Hexagonal BaAu3Ag2 from first principles

This crystal was built from BaPt3Cu2 (P6/mmm) by replacing Cu by Ag, then replacing Pt by Au. Relaxed with r2SCAN (GPAW) in place of r2SCAN (our DFT code), this cell has proportions that differ by 4%, so its geometry is uncertain.

Structure relaxed by r2SCAN in our DFT code. Relaxed separately: the hybrid HSE06 (our DFT code), PBEsol (our DFT code) and the machine-learned potential MACE-MPA-0.

Computing times, on virtual CPUs of a shared AMD EPYC server
Method | k-points | One run
r2SCAN (our DFT code) | 8×8×8 | 46 s on 1 CPU
r2SCAN (GPAW) | 8×8×8 | not given
PBEsol (our DFT code) | 8×8×8 | 30 s on 1 CPU
SCAN (GPAW) | 8×8×8 | not given
TM (VASP) | 8×8×8 | not given
HSE06 (our DFT code) | 7×7×7 | 27 s on 8 CPUs
MACE-MPA-0 | n/a | under 1 s on 1 CPU
One run is the wall time to compute the 6-atom cell from scratch, at fixed geometry with those k-points, plus any analysis of its bands, orbitals and charges, which differs between methods.

HSE06 tends to make a metal's bands too wide and its moments too large, so a GGA is often nearer to measurement. The density of states is a broadened average over interpolated bands, and can be 20% or more from the value at the Fermi level itself.

{"space_group": "P6/mmm (No. 191)", "abc_angstrom": [5.809, 5.809, 4.57], "angles": [90, 90, 120], "sites": [["Ag", "2c", 0.3333, 0.6667, 0], ["Ba", "1a", 0, 0, 0], ["Au", "3g", 0, 0.5, 0.5]]}

At 0 K, r2SCAN finds no imaginary vibration at the zone centre.

Property | Method and value
Formation energy (eV/atom) | r2SCAN gives −0.381, HSE06 gives −0.340, PBEsol gives −0.343, MACE-MPA-0 gives −0.361
Volume per atom (Å³) | r2SCAN gives 22.26, HSE06 gives 22.48, PBEsol gives 21.34, MACE-MPA-0 gives 23.02
Bulk modulus (GPa) | HSE06 gives 73, PBEsol gives 93, MACE-MPA-0 gives 63
Density of states at E_F (states/eV per atom) | r2SCAN gives 0.51, HSE06 gives 0.41, PBEsol gives 0.45
Shear modulus (GPa) | PBEsol gives 28, MACE-MPA-0 gives 21
Debye temperature from elasticity (K) | PBEsol gives 184, MACE-MPA-0 gives 160
Highest phonon at Γ (cm⁻¹) | r2SCAN gives 171, HSE06 gives 159, PBEsol gives 180, MACE-MPA-0 gives 156

It has no band gap in r2SCAN. It has none in HSE06 either. Local-orbital vdW-DF2 in the program SIESTA disagrees on the volume per atom, giving 25.84 Å³.